Relaxed structures: InN

Films of InN with (001) faces were cut to different thicknesses. Each has the bulk's composition, and bare surfaces. The in-plane lattice was held at the bulk's, and all atoms relaxed.

The (001) surface of InN (Fm-3m), 7.0 Å film, relaxed in PBEsol (Quantum ESPRESSO):
6
Lattice="3.2813 0 0 0 3.2813 0 0 0 17.65" pbc="T T F"
N 0 0 6.52
In 1.641 1.641 6.527
In 0 0 8.825
N 1.641 1.641 8.825
N 0 0 11.13
In 1.641 1.641 11.123

The (001) surface of InN (Fm-3m), 11.6 Å film, relaxed in PBEsol (Quantum ESPRESSO):
10
Lattice="3.2813 0 0 0 3.2813 0 0 0 22.3001" pbc="T T F"
N 0 0 6.521
In 1.641 1.641 6.531
In 0 0 8.825
N 1.641 1.641 8.829
N 0 0 11.15
In 1.641 1.641 11.15
In 0 0 13.475
N 1.641 1.641 13.471
N 0 0 15.779
In 1.641 1.641 15.769

The (001) surface of InN (Fm-3m), 16.3 Å film, relaxed in PBEsol (Quantum ESPRESSO):
14
Lattice="3.2813 0 0 0 3.2813 0 0 0 26.9501" pbc="T T F"
N 0 0 6.523
In 1.641 1.641 6.533
In 0 0 8.827
N 1.641 1.641 8.831
N 0 0 11.152
In 1.641 1.641 11.152
In 0 0 13.475
N 1.641 1.641 13.475
N 0 0 15.798
In 1.641 1.641 15.798
In 0 0 18.123
N 1.641 1.641 18.119
N 0 0 20.427
In 1.641 1.641 20.417

The (001) surface of InN (Fm-3m), 20.9 Å film, relaxed in PBEsol (Quantum ESPRESSO):
18
Lattice="3.2813 0 0 0 3.2813 0 0 0 31.6001" pbc="T T F"
N 0 0 6.528
In 1.641 1.641 6.538
In 0 0 8.831
N 1.641 1.641 8.835
N 0 0 11.156
In 1.641 1.641 11.156
In 0 0 13.478
N 1.641 1.641 13.478
N 0 0 15.8
In 1.641 1.641 15.8
In 0 0 18.123
N 1.641 1.641 18.122
N 0 0 20.445
In 1.641 1.641 20.444
In 0 0 22.769
N 1.641 1.641 22.765
N 0 0 25.072
In 1.641 1.641 25.062
